Relaxed structures: MgTe

The crystal structure of MgTe was changed from R3m to rocksalt, zinc blende, NiAs type or wurtzite. The composition was held, and the atoms and the lattice relaxed within each structure's symmetry.

MgTe (R3m), relaxed in r2SCAN+rVV10 (VASP):
{"group": "R3m", "cell": {"a": 4.556, "c": 33.428}, "sites": [["Mg", "3a", 0, 0, 0.5555], ["Mg", "3a", 0, 0, 0.7779], ["Mg", "3a", 0, 0, 0], ["Te", "3a", 0, 0, 0.472], ["Te", "3a", 0, 0, 0.6944], ["Te", "3a", 0, 0, 0.9165]]}

MgTe (R3m), relaxed in TM (VASP):
{"group": "R3m", "cell": {"a": 4.546, "c": 33.341}, "sites": [["Mg", "3a", 0, 0, 0.5555], ["Mg", "3a", 0, 0, 0.7779], ["Mg", "3a", 0, 0, 0], ["Te", "3a", 0, 0, 0.472], ["Te", "3a", 0, 0, 0.6944], ["Te", "3a", 0, 0, 0.9165]]}

MgTe (Fm-3m), relaxed in PBEsol+D3(BJ) (SIESTA):
{"group": "Fm-3m", "cell": {"a": 5.851}, "sites": [["Mg", "4a", 0, 0, 0], ["Te", "4b", 0, 0, 0.5]]}

MgTe (F-43m), relaxed in r2SCAN+rVV10 (VASP):
{"group": "F-43m", "cell": {"a": 6.438}, "sites": [["Mg", "4a", 0, 0, 0], ["Te", "4c", 0.25, 0.25, 0.25]]}

MgTe (F-43m), relaxed in TM (VASP):
{"group": "F-43m", "cell": {"a": 6.423}, "sites": [["Mg", "4a", 0, 0, 0], ["Te", "4c", 0.25, 0.25, 0.25]]}

MgTe (P63/mmc), relaxed in r2SCAN+rVV10 (VASP):
{"group": "P6_3/mmc", "cell": {"a": 4.191, "c": 6.836}, "sites": [["Mg", "2a", 0, 0, 0], ["Te", "2c", "1/3", "2/3", 0.25]]}

MgTe (P63/mmc), relaxed in TM (VASP):
{"group": "P6_3/mmc", "cell": {"a": 4.17, "c": 6.797}, "sites": [["Mg", "2a", 0, 0, 0], ["Te", "2c", "1/3", "2/3", 0.25]]}

MgTe (P63/mmc), relaxed in PBEsol+D3(BJ) (SIESTA):
{"group": "P6_3/mmc", "cell": {"a": 4.146, "c": 6.741}, "sites": [["Mg", "2a", 0, 0, 0], ["Te", "2c", "1/3", "2/3", 0.25]]}

MgTe (P63mc), relaxed in TM (VASP):
{"group": "P6_3mc", "cell": {"a": 4.547, "c": 7.407}, "sites": [["Mg", "2b", "1/3", "2/3", 0.9969], ["Te", "2b", "1/3", "2/3", 0.3731]]}
